Relaxed structures: Fe2Sn

In Fe2Sn, the spins of the Fe atoms were started parallel, alternating in sign from one plane of Fe to the next, or absent. The atoms, the lattice and the sizes of the moments relaxed in each state.

Fe2Sn (P-3m1), spins ferromagnetic, relaxed in PBEsol (VASP):
{"group": "P-3m1", "cell": {"a": 4.254, "c": 5.229}, "sites": [["Fe", "1a", 0, 0, 0], ["Fe", "1b", 0, 0, 0.5], ["Fe", "2d", "1/3", "2/3", 0.1786], ["Sn", "2d", "1/3", "2/3", 0.6939]]}

Fe2Sn (started in P-3m1), spins alternating (11-20) planes, relaxed in PBEsol (VASP):
{"group": "C2/m", "cell": {"a": 7.503, "b": 4.194, "c": 5.206, "beta": 94.95}, "sites": [["Fe", "2a", 0, 0, 0], ["Fe", "2c", 0, 0, 0.5], ["Fe", "4i", 0.1775, 0.5, 0.8291], ["Sn", "4i", 0.1594, 0.5, 0.31]]}

Fe2Sn (P-3m1), no spin, relaxed in PBEsol (VASP):
{"group": "P-3m1", "cell": {"a": 4.171, "c": 5.201}, "sites": [["Fe", "1a", 0, 0, 0], ["Fe", "1b", 0, 0, 0.5], ["Fe", "2d", "1/3", "2/3", 0.1651], ["Sn", "2d", "1/3", "2/3", 0.6891]]}
